Relaxed structures: AlCu

A uniaxial stress strained AlCu along [001]. Positive strain is tensile. Indices refer to the conventional cell of the ordered crystal (P-1). The atoms and the rest of the lattice relaxed, so that the only stress is the imposed one.

AlCu (P-1), -2% uniaxial strain along [001], relaxed in r2SCAN (VASP):
{"group": "P-1", "cell": {"a": 4.07, "b": 6.206, "c": 6.34, "alpha": 66.0, "beta": 71.58, "gamma": 71.61}, "sites": [["Al", "1h", 0.5, 0.5, 0.5], ["Al", "2i", 0.1564, 0.1497, 0.5377], ["Al", "2i", 0.3771, 0.2415, 0.0047], ["Cu", "1a", 0, 0, 0], ["Cu", "2i", 0.1079, 0.5552, 0.229], ["Cu", "2i", 0.2579, 0.7228, 0.7616]]}

AlCu (P-1), -2% uniaxial strain along [001], relaxed in PBE (VASP):
{"group": "P-1", "cell": {"a": 4.111, "b": 6.278, "c": 6.413, "alpha": 66.01, "beta": 71.6, "gamma": 71.63}, "sites": [["Al", "1h", 0.5, 0.5, 0.5], ["Al", "2i", 0.1564, 0.1492, 0.5381], ["Al", "2i", 0.3777, 0.2398, 0.0051], ["Cu", "1a", 0, 0, 0], ["Cu", "2i", 0.1083, 0.5548, 0.2291], ["Cu", "2i", 0.258, 0.7228, 0.7613]]}

AlCu (P-1), -1% uniaxial strain along [001], relaxed in r2SCAN (VASP):
{"group": "P-1", "cell": {"a": 4.064, "b": 6.269, "c": 6.326, "alpha": 65.75, "beta": 71.49, "gamma": 71.49}, "sites": [["Al", "1h", 0.5, 0.5, 0.5], ["Al", "2i", 0.1559, 0.1498, 0.5385], ["Al", "2i", 0.3773, 0.2407, 0.005], ["Cu", "1a", 0, 0, 0], ["Cu", "2i", 0.1084, 0.5547, 0.2286], ["Cu", "2i", 0.2578, 0.7237, 0.7605]]}

AlCu (P-1), -1% uniaxial strain along [001], relaxed in PBE (VASP):
{"group": "P-1", "cell": {"a": 4.106, "b": 6.342, "c": 6.397, "alpha": 65.79, "beta": 71.53, "gamma": 71.53}, "sites": [["Al", "1h", 0.5, 0.5, 0.5], ["Al", "2i", 0.156, 0.1493, 0.5389], ["Al", "2i", 0.378, 0.239, 0.0052], ["Cu", "1a", 0, 0, 0], ["Cu", "2i", 0.1087, 0.5543, 0.2287], ["Cu", "2i", 0.2579, 0.7238, 0.7602]]}

AlCu (P-1), +1% uniaxial strain along [001], relaxed in r2SCAN (VASP):
{"group": "P-1", "cell": {"a": 4.058, "b": 6.311, "c": 6.374, "alpha": 102.47, "beta": 108.23, "gamma": 108.75}, "sites": [["Al", "1g", 0, 0.5, 0.5], ["Al", "2i", 0.3054, 0.4604, 0.1499], ["Al", "2i", 0.3835, 0.0056, 0.761], ["Cu", "1a", 0, 0, 0], ["Cu", "2i", 0.0171, 0.7588, 0.2751], ["Cu", "2i", 0.3369, 0.2282, 0.446]]}

AlCu (P-1), +1% uniaxial strain along [001], relaxed in PBE (VASP):
{"group": "P-1", "cell": {"a": 4.098, "b": 6.378, "c": 6.45, "alpha": 102.44, "beta": 108.22, "gamma": 108.7}, "sites": [["Al", "1g", 0, 0.5, 0.5], ["Al", "2i", 0.3052, 0.46, 0.1496], ["Al", "2i", 0.3842, 0.0054, 0.7626], ["Cu", "1a", 0, 0, 0], ["Cu", "2i", 0.0166, 0.7582, 0.2744], ["Cu", "2i", 0.3371, 0.2281, 0.4466]]}

AlCu (P-1), +2% uniaxial strain along [001], relaxed in r2SCAN (VASP):
{"group": "P-1", "cell": {"a": 4.054, "b": 6.296, "c": 6.413, "alpha": 65.3, "beta": 72.27, "gamma": 71.35}, "sites": [["Al", "1h", 0.5, 0.5, 0.5], ["Al", "2i", 0.1543, 0.5402, 0.1501], ["Al", "2i", 0.3783, 0.0059, 0.2381], ["Cu", "1a", 0, 0, 0], ["Cu", "2i", 0.109, 0.228, 0.5535], ["Cu", "2i", 0.2582, 0.7579, 0.7259]]}

AlCu (P-1), +2% uniaxial strain along [001], relaxed in PBE (VASP):
{"group": "P-1", "cell": {"a": 4.094, "b": 6.364, "c": 6.49, "alpha": 65.36, "beta": 72.26, "gamma": 71.33}, "sites": [["Al", "1h", 0.5, 0.5, 0.5], ["Al", "2i", 0.1541, 0.5405, 0.1499], ["Al", "2i", 0.3792, 0.0056, 0.2365], ["Cu", "1a", 0, 0, 0], ["Cu", "2i", 0.1093, 0.2278, 0.5529], ["Cu", "2i", 0.2584, 0.7573, 0.7266]]}

AlCu (P-1), +2% uniaxial strain along [001], other dimensions held, relaxed in r2SCAN (VASP):
{"group": "P-1", "cell": {"a": 4.069, "b": 6.332, "c": 6.416, "alpha": 65.37, "beta": 72.16, "gamma": 71.37}, "sites": [["Al", "1h", 0.5, 0.5, 0.5], ["Al", "2i", 0.1544, 0.5399, 0.1503], ["Al", "2i", 0.378, 0.0056, 0.239], ["Cu", "1a", 0, 0, 0], ["Cu", "2i", 0.1089, 0.2277, 0.5538], ["Cu", "2i", 0.2581, 0.758, 0.7258]]}

AlCu (P-1), +2% uniaxial strain along [001], other dimensions held, relaxed in PBE (VASP):
{"group": "P-1", "cell": {"a": 4.11, "b": 6.403, "c": 6.492, "alpha": 65.41, "beta": 72.17, "gamma": 71.36}, "sites": [["Al", "1h", 0.5, 0.5, 0.5], ["Al", "2i", 0.1542, 0.5403, 0.15], ["Al", "2i", 0.3789, 0.0055, 0.2374], ["Cu", "1a", 0, 0, 0], ["Cu", "2i", 0.1091, 0.2277, 0.5532], ["Cu", "2i", 0.2583, 0.7575, 0.7264]]}
